Relaxed structures: Sn2OF2

In Sn2OF2, every F atom was replaced by H or Br. Each began in the structure of Sn2OF2, and the atoms and the lattice relaxed within its symmetry.

Sn2OF2 (C2/m), relaxed in vdW-DF (SIESTA):
{"group": "C2/m", "cell": {"a": 9.531, "b": 8.246, "c": 5.414, "beta": 97.34}, "sites": [["F", "8j", 0.1731, 0.1937, 0.6997], ["O", "4i", 0.1083, 0, 0.1926], ["Sn", "4g", 0, 0.2072, 0], ["Sn", "4i", 0.2209, 0.5, 0.5101]]}

Sn2OH2 (C2/m), relaxed in r2SCAN+rVV10 (our DFT code):
{"group": "C2/m", "cell": {"a": 8.609, "b": 7.727, "c": 4.933, "beta": 95.38}, "sites": [["H", "8j", 0.1381, 0.1701, 0.6702], ["O", "4i", 0.1368, 0, 0.1622], ["Sn", "4g", 0, 0.211, 0], ["Sn", "4i", 0.2284, 0.5, 0.4581]]}

Sn2OH2 (C2/m), relaxed in rVV10 (our DFT code):
{"group": "C2/m", "cell": {"a": 8.695, "b": 7.84, "c": 5.033, "beta": 95.2}, "sites": [["H", "8j", 0.1365, 0.1711, 0.6636], ["O", "4i", 0.1422, 0, 0.1557], ["Sn", "4g", 0, 0.2119, 0], ["Sn", "4i", 0.2286, 0.5, 0.4583]]}

Sn2OH2 (C2/m), relaxed in vdW-DF (SIESTA):
{"group": "C2/m", "cell": {"a": 9.313, "b": 8.624, "c": 5.171, "beta": 95.44}, "sites": [["H", "8j", 0.1316, 0.1554, 0.6642], ["O", "4i", 0.137, 0, 0.1553], ["Sn", "4g", 0, 0.1945, 0], ["Sn", "4i", 0.242, 0.5, 0.4553]]}

Sn2OBr2 (C2/m), relaxed in rVV10 (our DFT code):
{"group": "C2/m", "cell": {"a": 10.547, "b": 9.525, "c": 6.514, "beta": 111.1}, "sites": [["Br", "8j", 0.1756, 0.1948, 0.7056], ["O", "4i", 0.1104, 0, 0.1863], ["Sn", "4g", 0, 0.1789, 0], ["Sn", "4i", 0.2127, 0.5, 0.5308]]}

Sn2OBr2 (C2/m), relaxed in vdW-DF (SIESTA) (doubtful: it relaxed to a cell whose proportions differ from the given one's by over 8%):
{"group": "C2/m", "cell": {"a": 10.859, "b": 9.79, "c": 6.799, "beta": 109.71}, "sites": [["Br", "8j", 0.1784, 0.1975, 0.7086], ["O", "4i", 0.104, 0, 0.1842], ["Sn", "4g", 0, 0.1776, 0], ["Sn", "4i", 0.2244, 0.5, 0.541]]}

Sn2OH2 (C2/m), held on the lattice of Sn2OF2, relaxed in r2SCAN+rVV10 (our DFT code):
{"group": "C2/m", "cell": {"a": 9.216, "b": 7.875, "c": 5.013, "beta": 97.36}, "sites": [["H", "8j", 0.139, 0.1648, 0.6918], ["O", "4i", 0.1228, 0, 0.1812], ["Sn", "4g", 0, 0.2063, 0], ["Sn", "4i", 0.2421, 0.5, 0.4473]]}

Sn2OH2 (C2/m), held on the lattice of Sn2OF2, relaxed in rVV10 (our DFT code):
{"group": "C2/m", "cell": {"a": 9.23, "b": 7.918, "c": 5.231, "beta": 97.92}, "sites": [["H", "8j", 0.1387, 0.1662, 0.6896], ["O", "4i", 0.1273, 0, 0.1799], ["Sn", "4g", 0, 0.2085, 0], ["Sn", "4i", 0.2412, 0.5, 0.4466]]}

Sn2OH2 (C2/m), held on the lattice of Sn2OF2, relaxed in vdW-DF (SIESTA):
{"group": "C2/m", "cell": {"a": 9.525, "b": 8.246, "c": 5.415, "beta": 97.38}, "sites": [["H", "8j", 0.1296, 0.1599, 0.6789], ["O", "4i", 0.1309, 0, 0.1698], ["Sn", "4g", 0, 0.2021, 0], ["Sn", "4i", 0.2492, 0, 0.5511]]}
